Relaxed structures: ScNbFeSi2

In ScNbFeSi2, a fraction x of the Si atoms was replaced by Ge. Every composition used one cell of 10 atoms with 4 of these sites, and the atoms and the lattice relaxed.

ScNbFeSi2 (C2/m), relaxed in r2SCAN:
{"group": "C2/m", "cell": {"a": 9.866, "b": 3.763, "c": 9.219, "beta": 117.88}, "sites": [["Fe", "4i", 0.2207, 0.5, 0.3777], ["Nb", "4i", 0.0014, 0, 0.3326], ["Sc", "4i", 0.1921, 0, 0.1093], ["Si", "4i", 0.0101, 0.5, 0.8701], ["Si", "4i", 0.1422, 0.5, 0.5711]]}

ScNbFeSi2 (C2/m), relaxed in PBEsol:
{"group": "C2/m", "cell": {"a": 9.812, "b": 3.745, "c": 9.163, "beta": 117.85}, "sites": [["Fe", "4i", 0.2211, 0.5, 0.3772], ["Nb", "4i", 0.0005, 0, 0.332], ["Sc", "4i", 0.1914, 0, 0.1088], ["Si", "4i", 0.0104, 0.5, 0.87], ["Si", "4i", 0.1419, 0.5, 0.5716]]}

ScNbFeSi2 (C2/m), relaxed in r2SCAN+rVV10:
{"group": "C2/m", "cell": {"a": 9.842, "b": 3.756, "c": 9.202, "beta": 117.88}, "sites": [["Fe", "4i", 0.2208, 0.5, 0.3777], ["Nb", "4i", 0.0012, 0, 0.3323], ["Sc", "4i", 0.1921, 0, 0.109], ["Si", "4i", 0.0102, 0.5, 0.8703], ["Si", "4i", 0.1422, 0.5, 0.5712]]}

Sc2Nb2Fe2Si3Ge (Cm), relaxed in PBEsol:
{"group": "Cm", "cell": {"a": 9.852, "b": 3.78, "c": 9.181, "beta": 117.71}, "sites": [["Fe", "2a", 0.2216, 0.5, 0.3741], ["Fe", "2a", 0.2851, 0, 0.6236], ["Ge", "2a", 0.1403, 0.5, 0.5749], ["Nb", "2a", 0.0004, 0, 0.3312], ["Nb", "2a", 0.4948, 0.5, 0.6686], ["Sc", "2a", 0.1908, 0, 0.1066], ["Sc", "2a", 0.3114, 0.5, 0.8953], ["Si", "2a", 0.0121, 0.5, 0.8718], ["Si", "2a", 0.3536, 0, 0.4231], ["Si", "2a", 0.49, 0, 0.1309]]}

Sc2Nb2Fe2Si3Ge (Cm), relaxed in r2SCAN+rVV10:
{"group": "Cm", "cell": {"a": 9.888, "b": 3.79, "c": 9.224, "beta": 117.8}, "sites": [["Fe", "2a", 0.2212, 0.5, 0.3745], ["Fe", "2a", 0.2857, 0, 0.6229], ["Ge", "2a", 0.1407, 0.5, 0.5746], ["Nb", "2a", 0.0011, 0, 0.3314], ["Nb", "2a", 0.494, 0.5, 0.6685], ["Sc", "2a", 0.1915, 0, 0.1068], ["Sc", "2a", 0.3106, 0.5, 0.8952], ["Si", "2a", 0.0117, 0.5, 0.8722], ["Si", "2a", 0.3533, 0, 0.4235], ["Si", "2a", 0.4903, 0, 0.1305]]}

ScNbFeSiGe (Cm), relaxed in PBEsol:
{"group": "Cm", "cell": {"a": 9.869, "b": 3.788, "c": 9.258, "beta": 117.73}, "sites": [["Fe", "2a", 0.223, 0.5, 0.3774], ["Fe", "2a", 0.2857, 0, 0.6237], ["Ge", "2a", 0.1409, 0.5, 0.5754], ["Ge", "2a", 0.4847, 0, 0.1285], ["Nb", "2a", 0.0026, 0, 0.337], ["Nb", "2a", 0.4954, 0.5, 0.6672], ["Sc", "2a", 0.1892, 0, 0.1075], ["Sc", "2a", 0.3108, 0.5, 0.8918], ["Si", "2a", 0.0145, 0.5, 0.8682], ["Si", "2a", 0.3533, 0, 0.4233]]}

ScNbFeSiGe (Cm), relaxed in r2SCAN+rVV10:
{"group": "Cm", "cell": {"a": 9.905, "b": 3.798, "c": 9.304, "beta": 117.8}, "sites": [["Fe", "2a", 0.2225, 0.5, 0.3777], ["Fe", "2a", 0.2863, 0, 0.6231], ["Ge", "2a", 0.1414, 0.5, 0.5752], ["Ge", "2a", 0.4845, 0, 0.1279], ["Nb", "2a", 0.0035, 0, 0.3375], ["Nb", "2a", 0.4947, 0.5, 0.667], ["Sc", "2a", 0.1898, 0, 0.1079], ["Sc", "2a", 0.31, 0.5, 0.8916], ["Si", "2a", 0.0143, 0.5, 0.8685], ["Si", "2a", 0.353, 0, 0.4237]]}

Sc2Nb2Fe2SiGe3 (Cm), relaxed in PBEsol:
{"group": "Cm", "cell": {"a": 9.887, "b": 3.795, "c": 9.346, "beta": 117.75}, "sites": [["Fe", "2a", 0.2219, 0.5, 0.3773], ["Fe", "2a", 0.2849, 0, 0.62], ["Ge", "2a", 0.0203, 0.5, 0.8709], ["Ge", "2a", 0.1415, 0.5, 0.5759], ["Ge", "2a", 0.4816, 0, 0.1316], ["Nb", "2a", 0.0027, 0, 0.3388], ["Nb", "2a", 0.492, 0.5, 0.6608], ["Sc", "2a", 0.1891, 0, 0.1112], ["Sc", "2a", 0.3131, 0.5, 0.891], ["Si", "2a", 0.3528, 0, 0.4224]]}

Sc2Nb2Fe2SiGe3 (Cm), relaxed in r2SCAN+rVV10:
{"group": "Cm", "cell": {"a": 9.923, "b": 3.803, "c": 9.398, "beta": 117.85}, "sites": [["Fe", "2a", 0.2213, 0.5, 0.3776], ["Fe", "2a", 0.2857, 0, 0.6193], ["Ge", "2a", 0.0205, 0.5, 0.8713], ["Ge", "2a", 0.1422, 0.5, 0.5758], ["Ge", "2a", 0.4812, 0, 0.1314], ["Nb", "2a", 0.0035, 0, 0.3396], ["Nb", "2a", 0.4911, 0.5, 0.66], ["Sc", "2a", 0.1895, 0, 0.1115], ["Sc", "2a", 0.3125, 0.5, 0.8909], ["Si", "2a", 0.3524, 0, 0.4226]]}

ScNbFeGe2 (C2/m), relaxed in PBEsol:
{"group": "C2/m", "cell": {"a": 9.929, "b": 3.829, "c": 9.358, "beta": 117.55}, "sites": [["Fe", "4i", 0.2158, 0.5, 0.3775], ["Ge", "4i", 0.0198, 0.5, 0.8698], ["Ge", "4i", 0.1457, 0.5, 0.582], ["Nb", "4i", 0.009, 0, 0.3394], ["Sc", "4i", 0.186, 0, 0.1063]]}

ScNbFeGe2 (C2/m), relaxed in r2SCAN+rVV10:
{"group": "C2/m", "cell": {"a": 9.968, "b": 3.838, "c": 9.413, "beta": 117.68}, "sites": [["Fe", "4i", 0.2149, 0.5, 0.378], ["Ge", "4i", 0.0202, 0.5, 0.8703], ["Ge", "4i", 0.1463, 0.5, 0.5819], ["Nb", "4i", 0.01, 0, 0.3401], ["Sc", "4i", 0.1865, 0, 0.1066]]}
